Relaxed structures: Sc2PdCu

In Sc2PdCu, every Sc atom was replaced by Ti, Zr or La. Each began in the structure of Sc2PdCu, and the atoms and the lattice relaxed within its symmetry.

Sc2PdCu (P4/mmm), relaxed in AM05 (VASP):
{"group": "P4/mmm", "cell": {"a": 3.242, "c": 6.499}, "sites": [["Cu", "1d", 0.5, 0.5, 0.5], ["Pd", "1c", 0.5, 0.5, 0], ["Sc", "2g", 0, 0, 0.253]]}

Sc2PdCu (P4/mmm), relaxed in HSE06 (our DFT code):
{"group": "P4/mmm", "cell": {"a": 3.312, "c": 6.455}, "sites": [["Cu", "1d", 0.5, 0.5, 0.5], ["Pd", "1c", 0.5, 0.5, 0], ["Sc", "2g", 0, 0, 0.2534]]}

Sc2PdCu (P4/mmm), relaxed in optB88-vdW (CP2K):
{"group": "P4/mmm", "cell": {"a": 3.284, "c": 6.537}, "sites": [["Cu", "1d", 0.5, 0.5, 0.5], ["Pd", "1c", 0.5, 0.5, 0], ["Sc", "2g", 0, 0, 0.253]]}

Ti2PdCu (P4/mmm), unstable to distortion according to a learned potential, relaxed in PBEsol (our DFT code):
{"group": "P4/mmm", "cell": {"a": 3.149, "c": 5.901}, "sites": [["Cu", "1d", 0.5, 0.5, 0.5], ["Pd", "1c", 0.5, 0.5, 0], ["Ti", "2g", 0, 0, 0.2608]]}

Ti2PdCu (P4/mmm), unstable to distortion according to a learned potential, relaxed in AM05 (VASP):
{"group": "P4/mmm", "cell": {"a": 3.143, "c": 5.92}, "sites": [["Cu", "1d", 0.5, 0.5, 0.5], ["Pd", "1c", 0.5, 0.5, 0], ["Ti", "2g", 0, 0, 0.2605]]}

Ti2PdCu (P4/mmm), unstable to distortion according to a learned potential, relaxed in HSE06 (our DFT code):
{"group": "P4/mmm", "cell": {"a": 3.113, "c": 6.183}, "sites": [["Cu", "1d", 0.5, 0.5, 0.5], ["Pd", "1c", 0.5, 0.5, 0], ["Ti", "2g", 0, 0, 0.2607]]}

Zr2PdCu (P4/mmm), unstable to distortion according to a learned potential, relaxed in AM05 (VASP):
{"group": "P4/mmm", "cell": {"a": 3.316, "c": 6.334}, "sites": [["Cu", "1d", 0.5, 0.5, 0.5], ["Pd", "1c", 0.5, 0.5, 0], ["Zr", "2g", 0, 0, 0.2567]]}

Zr2PdCu (P4/mmm), unstable to distortion according to a learned potential, relaxed in HSE06 (our DFT code):
{"group": "P4/mmm", "cell": {"a": 3.309, "c": 6.562}, "sites": [["Cu", "1d", 0.5, 0.5, 0.5], ["Pd", "1c", 0.5, 0.5, 0], ["Zr", "2g", 0, 0, 0.257]]}

La2PdCu (P4/mmm), unstable to distortion according to a learned potential, relaxed in AM05 (VASP):
{"group": "P4/mmm", "cell": {"a": 3.631, "c": 7.107}, "sites": [["Cu", "1d", 0.5, 0.5, 0.5], ["La", "2g", 0, 0, 0.2513], ["Pd", "1c", 0.5, 0.5, 0]]}

La2PdCu (P4/mmm), unstable to distortion according to a learned potential, relaxed in optB88-vdW (CP2K):
{"group": "P4/mmm", "cell": {"a": 3.704, "c": 7.337}, "sites": [["Cu", "1d", 0.5, 0.5, 0.5], ["La", "2g", 0, 0, 0.2497], ["Pd", "1c", 0.5, 0.5, 0]]}

Ti2PdCu (P4/mmm), held on the lattice of Sc2PdCu, spin-polarized, relaxed in r2SCAN (our DFT code):
{"group": "P4/mmm", "cell": {"a": 3.264, "c": 6.542}, "sites": [["Cu", "1d", 0.5, 0.5, 0.5], ["Pd", "1c", 0.5, 0.5, 0], ["Ti", "2g", 0, 0, 0.2601]]}

Ti2PdCu (P4/mmm), held on the lattice of Sc2PdCu, spin-polarized, relaxed in PBEsol (our DFT code):
{"group": "P4/mmm", "cell": {"a": 3.237, "c": 6.487}, "sites": [["Cu", "1d", 0.5, 0.5, 0.5], ["Pd", "1c", 0.5, 0.5, 0], ["Ti", "2g", 0, 0, 0.2587]]}

Ti2PdCu (P4/mmm), held on the lattice of Sc2PdCu, spin-polarized, relaxed in AM05 (VASP) (doubtful):
{"group": "P4/mmm", "cell": {"a": 3.242, "c": 6.498}, "sites": [["Cu", "1d", 0.5, 0.5, 0.5], ["Pd", "1c", 0.5, 0.5, 0], ["Ti", "2g", 0, 0, 0.257]]}

Ti2PdCu (P4/mmm), held on the lattice of Sc2PdCu, spin-polarized, relaxed in HSE06 (our DFT code) (doubtful):
{"group": "P4/mmm", "cell": {"a": 3.311, "c": 6.457}, "sites": [["Cu", "1d", 0.5, 0.5, 0.5], ["Pd", "1c", 0.5, 0.5, 0], ["Ti", "2g", 0, 0, 0.2535]]}
